Crystal record: SrMgInAg (I4/mmm)

This crystal was derived from SrMg2Ag (P4/mmm; itself made from MgAg by substitution) by replacing 50% of the Mg by In in an ordered pattern.

We optimised the atoms and lattice with plane-wave PBEsol, keeping the symmetry. For comparison we relaxed it with the machine-learned potential MACE-MPA-0.

Computing times, on virtual CPUs of a shared Intel Xeon (Granite Rapids) server
Method | k-points | One run
PBEsol | 8×8×8 | 33 s on 1 CPU
r2SCAN | 8×8×8 | 2.5 min on 1 CPU
MACE-MPA-0 | n/a | under 1 s on 1 CPU
One run is the wall time to compute the 8-atom cell from scratch, at fixed geometry with those k-points, plus any analysis of its bands, orbitals and charges, which differs between methods.

A machine-learned potential finds that this structure, once disturbed, distorts and gains at least 8 meV per atom. The density of states is a broadened average over interpolated bands, and can be 20% or more from the value at the Fermi level itself.

Property | PBEsol | MACE-MPA-0
Formation energy (eV/atom) | −0.205 | −0.192
Volume per atom (Å³) | 24.61 | 26.43
Density of states within 0.4 eV of E_F (states/eV per atom) | 0.48 | n/a

It has no band gap in PBEsol.

At 0 K, MACE-MPA-0 finds it unstable, with imaginary vibration at the zone centre (down to 29i cm⁻¹).

The crystal is tetragonal (I4/mmm). Its primitive cell in JSON:
{"lattice_angstrom": [[-3.4743, 3.4743, 0.0], [-3.4743, -3.4743, 0.0], [3.4743, 0.0, 8.1555]], "species": ["In", "In", "Mg", "Mg", "Sr", "Sr", "Ag", "Ag"], "fractional": [[0.1018, 0.6018, 0.2035], [0.3982, 0.8982, 0.7965], [0.5893, 0.0893, 0.1787], [0.9107, 0.4107, 0.8213], [0.25, 0.25, 0.5], [0.75, 0.75, 0.5], [0.0, 0.0, 0.0], [0.5, 0.5, 0.0]]}